Crystal record: In4Al2P3SbAs2 (R3)

In4Al2P3SbAs2 was modelled from In4Al2P3As3 (R3; itself made from InAs by substitution) by replacing 33.3% of the As by Sb in an ordered pattern.

Method
We optimised the atoms and lattice with plane-wave r2SCAN in VASP, keeping the symmetry. We then ran the hybrid HSE06 (VASP) on the result. For comparison we relaxed it with PBEsol (VASP).

Computing times, on virtual CPUs of a shared Intel Xeon server
Method | k-points | One run
r2SCAN (VASP) | 6×6×6 | not given
r2SCAN (GPAW) | 6×6×6 | 9.2 min on 8 CPUs
PBEsol (VASP) | 6×6×6 | not given
TPSS (VASP) | 6×6×6 | not given
MS0 (VASP) | 6×6×6 | not given
PBE0 (VASP) | 3×3×3 | not given
HSE06 (VASP) | 6×6×6 | not given
One run is the wall time to compute the 12-atom cell from scratch, at fixed geometry with those k-points, plus any analysis of its bands, orbitals and charges, which differs between methods. HSE06 (VASP) takes its exact exchange from every second k-point along each axis.

Spin-orbit coupling is left out of the properties listed below, though the crystal holds Sb. The formation energy's elemental references include orthorhombic P.

Structure
The crystal is trigonal, R3 (No. 146, hexagonal axes), with a = 7.231 Å, c = 20.694 Å. Its sites are Al 3a (0, 0, 0.1677), 3a (0, 0, 0.8268); P 9b (0.3268, 0.3104, 0.1286); Sb 3a (0, 0, 0.6266); As 3a (0, 0, 0.2886), 3a (0, 0, 0.9471); In 3a (0, 0, 0.4939), 9b (0.3084, 0.3252, 0.0048).

Properties
Method | Band gap (eV) | Formation energy (eV/atom) | Volume per atom (Å³) | Harmonic-mean electron mass (m_e)
r2SCAN | 0.71 | −0.378 | 26.03 | 0.117
HSE06 | 0.94 | n/a | n/a | n/a
PBEsol | 0.25 | −0.211 | 25.77 | n/a

In r2SCAN the gap is direct; the valence edge is mainly As p and Sb p; the conduction edge is mainly P s, In s and Al s. PBE0 typically makes a semiconductor's gap 0.5 eV too wide. The hybrid PBE0 in the program VASP disagrees on the band gap, giving 1.56 eV. The tight-binding model GFN1-xTB has no result, as it failed a test of convergence.

Stability
At 0 K, the machine-learned potential PET-OMAD-S finds no imaginary vibration at the zone centre. Its r2SCAN energy of mixing from In4Al2P3As3 and In4Al2P3Sb3 in the R3 structure is +7 meV/atom.